Relaxed structures: GeSn4S7Se3

In GeSn4S7Se3, every Sn atom was replaced by Ti or Hf. Each began in the structure of GeSn4S7Se3, and the atoms and the lattice relaxed within its symmetry.

GeTi4S7Se3 (P3m1), relaxed in rev-vdW-DF2 (VASP):
{"group": "P3m1", "cell": {"a": 3.443, "c": 29.111}, "sites": [["Ge", "1a", 0, 0, 0.4044], ["S", "1b", "1/3", "2/3", 0.0442], ["S", "1b", "1/3", "2/3", 0.4525], ["S", "1b", "1/3", "2/3", 0.6576], ["S", "1b", "1/3", "2/3", 0.851], ["S", "1c", "2/3", "1/3", 0.1412], ["S", "1c", "2/3", "1/3", 0.7546], ["S", "1c", "2/3", "1/3", 0.9478], ["Se", "1b", "1/3", "2/3", 0.2436], ["Se", "1c", "2/3", "1/3", 0.3504], ["Se", "1c", "2/3", "1/3", 0.5552], ["Ti", "1a", 0, 0, 0.1876], ["Ti", "1a", 0, 0, 0.6112], ["Ti", "1a", 0, 0, 0.8029], ["Ti", "1a", 0, 0, 0.9959]]}

GeHf4S7Se3 (P3m1), relaxed in rev-vdW-DF2 (VASP):
{"group": "P3m1", "cell": {"a": 3.621, "c": 29.532}, "sites": [["Ge", "1a", 0, 0, 0.4039], ["Hf", "1a", 0, 0, 0.194], ["Hf", "1a", 0, 0, 0.6048], ["Hf", "1a", 0, 0, 0.801], ["Hf", "1a", 0, 0, 0.9979], ["S", "1b", "1/3", "2/3", 0.047], ["S", "1b", "1/3", "2/3", 0.4502], ["S", "1b", "1/3", "2/3", 0.6531], ["S", "1b", "1/3", "2/3", 0.8501], ["S", "1c", "2/3", "1/3", 0.1457], ["S", "1c", "2/3", "1/3", 0.7519], ["S", "1c", "2/3", "1/3", 0.9489], ["Se", "1b", "1/3", "2/3", 0.25], ["Se", "1c", "2/3", "1/3", 0.3528], ["Se", "1c", "2/3", "1/3", 0.5487]]}

GeTi4S7Se3 (P3m1), held on the lattice of GeSn4S7Se3, relaxed in r2SCAN+rVV10 (VASP):
{"group": "P3m1", "cell": {"a": 3.667, "c": 30.109}, "sites": [["Ge", "1a", 0, 0, 0.4039], ["S", "1b", "1/3", "2/3", 0.0406], ["S", "1b", "1/3", "2/3", 0.4484], ["S", "1b", "1/3", "2/3", 0.6498], ["S", "1b", "1/3", "2/3", 0.845], ["S", "1c", "2/3", "1/3", 0.149], ["S", "1c", "2/3", "1/3", 0.7582], ["S", "1c", "2/3", "1/3", 0.9538], ["Se", "1b", "1/3", "2/3", 0.2414], ["Se", "1c", "2/3", "1/3", 0.3551], ["Se", "1c", "2/3", "1/3", 0.5574], ["Ti", "1a", 0, 0, 0.1905], ["Ti", "1a", 0, 0, 0.6082], ["Ti", "1a", 0, 0, 0.8015], ["Ti", "1a", 0, 0, 0.9972]]}

GeTi4S7Se3 (P3m1), held on the lattice of GeSn4S7Se3, relaxed in rev-vdW-DF2 (VASP):
{"group": "P3m1", "cell": {"a": 3.694, "c": 29.586}, "sites": [["Ge", "1a", 0, 0, 0.4044], ["S", "1b", "1/3", "2/3", 0.041], ["S", "1b", "1/3", "2/3", 0.4503], ["S", "1b", "1/3", "2/3", 0.6496], ["S", "1b", "1/3", "2/3", 0.8456], ["S", "1c", "2/3", "1/3", 0.149], ["S", "1c", "2/3", "1/3", 0.7576], ["S", "1c", "2/3", "1/3", 0.9531], ["Se", "1b", "1/3", "2/3", 0.243], ["Se", "1c", "2/3", "1/3", 0.3537], ["Se", "1c", "2/3", "1/3", 0.5556], ["Ti", "1a", 0, 0, 0.1906], ["Ti", "1a", 0, 0, 0.6079], ["Ti", "1a", 0, 0, 0.8017], ["Ti", "1a", 0, 0, 0.997]]}
